Tetragonal Eu4SrO5 from first principles

The starting structure is Materials Project mp-769800.

Method
VASP relaxed the atoms and the lattice in PBE+U, with PBE PAW potentials (O, Sr_sv, Eu), a 520 eV cutoff, Gaussian smearing of 0.05 eV, U = 6 eV on Eu f and 5×5×5 k-points along the computed cell's own vectors. The spins are collinear and spin–orbit coupling is left out, so no moment has an orbital part. An atom's moment is the part within a sphere round it, so the atoms' moments needn't add up to the cell's. In a test, a search of spin orders like the one below ended with antiparallel spins for three in four known antiferromagnets, and with parallel ones for seven in eight ferromagnets.

Computing times, on virtual CPUs of a shared server
Method | k-points | Work | Runs | Total CPU time
PBE+U (VASP) | 5×5×5 | 1 cell of 10 atoms, relaxed | 6 | 21 h
A total includes any relaxation, mostly from another method's geometry, and further runs for band edges, spin states, other properties or references, whose cells and meshes can differ.

The PBE+U formation energy is against the pure elements, each relaxed by the same method. It includes the fitted corrections of Wang et al. (2021) that the Materials Project uses: −0.687 eV for each O. In a test on known compounds, such values lay typically 0.05 eV per atom from measured enthalpies, and over 0.18 in one case of ten. It doesn't show whether the crystal is stable against other compounds.

Structure
The crystal is tetragonal (I4/m). Its 10-atom cell in fractional coordinates:
a, b, c = 6.343, 6.343, 6.343 Å; α, β, γ = 99.59°, 99.59°, 131.82°
O 0.5 0.5 0
O 0.699 0.1006 0.7997
O 0.1006 0.301 0.4016
O 0.8994 0.699 0.5984
O 0.301 0.8994 0.2003
Sr 0 0 0
Eu 0.1997 0.5996 0.7993
Eu 0.5996 0.8003 0.3999
Eu 0.4004 0.1997 0.6001
Eu 0.8003 0.4004 0.2007

Spin moments in μB, in the same order of atoms:
PBE+U: −0.06 −0.08 −0.08 −0.08 −0.08 0.02 6.72 6.72 6.72 6.72

Results
Property | Method and value
Net spin moment of the 10-atom cell | PBE+U gives 28.00 μB
Formation energy | PBE+U gives −3.059 eV/atom
Volume | PBE+U gives 17.36 Å³ per atom

In PBE+U the state given has parallel spins, and a gap at the computed k-points. Its spins started with sizes of 7 μB on Eu. The crystal was first relaxed from a start with parallel spins, and two other patterns of signs were then tried at that geometry. The first state is the one given. The nearest other had antiparallel spins that cancel, and lay 15 meV per atom of Eu above it. An order that wasn't tried may lie lower. The relaxation kept the symmetry of the atoms and their starting spins. Any distortions of under 0.02 Å were then averaged out.